Relaxed structures: BaCa2Ti3O9

Biaxial strain was applied to BaCa2Ti3O9 in the (100) plane. Positive strain is tensile. Indices refer to the conventional cell of the ordered crystal (Cmmm). On the cubic axes of the simpler crystal in which Ca and Ba aren't told apart, (100) is of the type {110}. The atoms and the rest of the lattice relaxed, so that the only stress is the imposed one.

BaCa2Ti3O9 (Cmmm), +0.5% biaxial strain in the (100) plane, relaxed in PBEsol (GPAW):
{"group": "Cmmm", "cell": {"a": 5.502, "b": 16.564, "c": 3.912}, "sites": [["Ba", "2a", 0, 0, 0], ["Ca", "4i", 0, 0.3309, 0], ["O", "2b", 0, 0.5, 0], ["O", "4f", 0.25, 0.25, 0.5], ["O", "4i", 0, 0.1729, 0], ["O", "8q", 0.2446, 0.4139, 0.5], ["Ti", "2c", 0, 0.5, 0.5], ["Ti", "4j", 0, 0.1688, 0.5]]}

BaCa2Ti3O9 (Cmmm), +1% biaxial strain in the (100) plane, relaxed in PBEsol (GPAW):
{"group": "Cmmm", "cell": {"a": 5.483, "b": 16.647, "c": 3.932}, "sites": [["Ba", "2a", 0, 0, 0], ["Ca", "4i", 0, 0.3303, 0], ["O", "2b", 0, 0.5, 0], ["O", "4f", 0.25, 0.25, 0.5], ["O", "4i", 0, 0.1729, 0], ["O", "8q", 0.2449, 0.4139, 0.5], ["Ti", "2c", 0, 0.5, 0.5], ["Ti", "4j", 0, 0.1687, 0.5]]}

BaCa2Ti3O9 (Cmmm), +1.5% biaxial strain in the (100) plane, relaxed in PBEsol (GPAW):
{"group": "Cmmm", "cell": {"a": 5.465, "b": 16.729, "c": 3.951}, "sites": [["Ba", "2a", 0, 0, 0], ["Ca", "4i", 0, 0.3296, 0], ["O", "2b", 0, 0.5, 0], ["O", "4f", 0.25, 0.25, 0.5], ["O", "4i", 0, 0.1729, 0], ["O", "8q", 0.2452, 0.414, 0.5], ["Ti", "2c", 0, 0.5, 0.5], ["Ti", "4j", 0, 0.1685, 0.5]]}

BaCa2Ti3O9 (Cmmm), +1.5% biaxial strain in the (100) plane, other dimensions held, relaxed in PBEsol (GPAW):
{"group": "Cmmm", "cell": {"a": 5.52, "b": 16.729, "c": 3.951}, "sites": [["Ba", "2a", 0, 0, 0], ["Ca", "4i", 0, 0.3301, 0], ["O", "2b", 0, 0.5, 0], ["O", "4f", 0.25, 0.25, 0.5], ["O", "4i", 0, 0.1729, 0], ["O", "8q", 0.2452, 0.414, 0.5], ["Ti", "2c", 0, 0.5, 0.5], ["Ti", "4j", 0, 0.1687, 0.5]]}
